Relaxed structures: IrO2

In IrO2, every Ir atom was replaced by Ti or Ru. Each began in the structure of IrO2, and the atoms and the lattice relaxed within its symmetry.

TiO2 (I41/amd), held on the lattice of IrO2, relaxed in PBEsol (GPAW):
{"group": "I4_1/amd", "origin": 2, "cell": {"a": 3.872, "c": 9.59}, "sites": [["O", "8e", 0, 0.25, 0.0822], ["Ti", "4a", 0, 0.25, 0.875]]}
